Cubic Mn3Co4CdO12 from first principles

The starting structure is that of Mn7CdO12 (Im-3), with the Mn on one of its sites replaced by Co.

Method
VASP relaxed the atoms and the lattice in PBE+U, with PBE PAW potentials (O, Mn_pv, Co, Cd), a 520 eV cutoff, Gaussian smearing of 0.05 eV, U = 3.9 eV on Mn d, U = 3.32 eV on Co d and 5×5×5 k-points along the computed cell's own vectors. r2SCAN was run once at that geometry, with no U, from the same starting spins. The spins are collinear and spin–orbit coupling is left out, so no moment has an orbital part. An atom's moment is the part within a sphere round it, so the atoms' moments needn't add up to the cell's. In a test, such moments on V to Ni lay typically 0.2 to 0.4 μB from measured ordered moments. In a test, a search of spin orders like the one below ended with antiparallel spins for three in four known antiferromagnets, and with parallel ones for seven in eight ferromagnets.

Computing times, on virtual CPUs of a shared server
Method | k-points | Work | Runs | Total CPU time
PBE+U (VASP) | 5×5×5 | 1 cell of 20 atoms, relaxed | 13 | 24 h
r2SCAN (VASP) | 5×5×5 | 1 cell of 20 atoms, fixed geometry | 1 | 39 min
A total includes any relaxation, mostly from another method's geometry, and further runs for band edges, spin states, other properties or references, whose cells and meshes can differ.

In a metal, r2SCAN tends to overstate moments. The PBE+U formation energy is against the pure elements, each relaxed by the same method but with no U on Mn or Co. It includes the fitted corrections of Wang et al. (2021) that the Materials Project uses: −0.687 eV for each O, −1.668 eV for each Mn and −1.638 eV for each Co. In a test on known compounds, such values lay typically 0.05 eV per atom from measured enthalpies, and over 0.18 in one case of ten. It doesn't show whether the crystal is stable against other compounds.

Structure
The crystal is cubic (Im-3). Its 20-atom cell in JSON:
{"lattice_angstrom": [[-3.6718, 3.6718, 3.6718], [3.6718, -3.6718, 3.6718], [3.6718, 3.6718, -3.6718]], "species": ["O", "O", "O", "O", "O", "O", "O", "O", "O", "O", "O", "O", "Mn", "Mn", "Mn", "Co", "Co", "Co", "Co", "Cd"], "fractional": [[0.1828, 0.8742, 0.6914], [0.8172, 0.1258, 0.3086], [0.8172, 0.5086, 0.6914], [0.1828, 0.4914, 0.3086], [0.8742, 0.6914, 0.1828], [0.1258, 0.3086, 0.8172], [0.5086, 0.6914, 0.8172], [0.4914, 0.3086, 0.1828], [0.6914, 0.1828, 0.8742], [0.3086, 0.8172, 0.1258], [0.6914, 0.8172, 0.5086], [0.3086, 0.1828, 0.4914], [0.5, 0.0, 0.5], [0.0, 0.5, 0.5], [0.5, 0.5, 0.0], [0.0, 0.0, 0.5], [0.5, 0.0, 0.0], [0.0, 0.5, 0.0], [0.5, 0.5, 0.5], [0.0, 0.0, 0.0]]}

Spin moments in μB, in the same order of atoms:
PBE+U: −0.08 −0.08 −0.08 −0.08 −0.08 −0.08 −0.08 −0.08 −0.08 −0.08 −0.08 −0.08 3.94 3.94 3.94 1.90 1.90 1.90 1.90 0.03
r2SCAN: 0.00 0.00 0.00 0.00 0.00 0.00 0.00 0.00 0.00 0.00 0.00 0.00 3.80 3.80 3.80 1.74 1.74 1.74 1.74 0.03

Results
Property | Method and value
Net spin moment of the 20-atom cell | PBE+U gives 19.00 μB, r2SCAN gives 18.99 μB
Formation energy | PBE+U gives −1.484 eV/atom
Volume | PBE+U gives 9.90 Å³ per atom

In PBE+U the state given has parallel spins, and no gap or one of under 0.1 eV. Its spins started with sizes of 5 μB on Mn and 4 μB on Co. The crystal was first relaxed from a start with parallel spins, and two other patterns of signs were then tried at that geometry. The first state is the one given. The nearest other had antiparallel spins that don't cancel, with a net moment of 5.00 μB for this cell, and lay 44 meV per atom of Co or Mn above it. An order that wasn't tried may lie lower. The same was done from low starting moments on Co, which ended 12 meV per atom higher, with no moment on Co. The relaxation kept the symmetry of the atoms and their starting spins. Any distortions of under 0.02 Å were then averaged out.